Crystal record: La2MnFeSi2 (P-4m2)

The starting structure is that of LaMnSi (P4/nmm), with 1/2 of the Mn replaced by Fe in one ordered arrangement.

Method
We optimised the atoms and lattice with plane-wave PBEsol in VASP, keeping the symmetry. We then ran revTPSS (VASP) and LDA (Quantum ESPRESSO) on the result. For comparison we relaxed it with the machine-learned potential SevenNet-l3i5.

Computing times, on virtual CPUs of a shared server
Method | k-points | One run
PBEsol (VASP) | 9×9×6 | not given
LDA (Quantum ESPRESSO) | 9×9×6 | 4.4 min on 6 CPUs
revTPSS (VASP) | 9×9×6 | not given
SevenNet-l3i5 | n/a | under 1 s on 1 CPU
One run is the wall time to compute the 6-atom cell from scratch, at fixed geometry with those k-points, plus any analysis of its bands, orbitals and charges, which differs between methods.

The density of states is a broadened average over interpolated bands, and can be 20% or more from the value at the Fermi level itself. The formation energy's elemental references include antiferromagnetic fcc Mn. Bulk La2MnFeSi2 was computed with parallel spins. At its relaxed geometry under PBEsol, one antiparallel start ends about 30 meV per magnetic atom higher, and no other order was tried.

Structure
Tetragonal, P-4m2 (No. 115), with a = 4.054 Å, c = 7.096 Å
Si 2g (1/2, 0, 0.166)
Mn 1a (0, 0, 0)
Fe 1b (1/2, 1/2, 0)
La 2g (0, 1/2, 0.316)

Properties
Property | Method and value
Formation energy (eV/atom) | PBEsol gives −0.563, SevenNet-l3i5 gives −0.560
Spin moment per atom (μB) | PBEsol gives 0.31, revTPSS gives 0.35, LDA gives 0.26
Volume per atom (Å³) | PBEsol gives 19.44, SevenNet-l3i5 gives 19.83
Bulk modulus (GPa) | SevenNet-l3i5 gives 61
Density of states at E_F (states/eV per atom) | PBEsol gives 1.05, revTPSS gives 0.91, LDA gives 1.16

It has no band gap in PBEsol, and the states at the Fermi level are mainly Mn d and Fe d. Local-orbital LDA in the program CP2K has no result, as it didn't converge within the allowed steps.

Stability
At 0 K, SevenNet-l3i5 finds no imaginary vibration in a supercell of 48 atoms.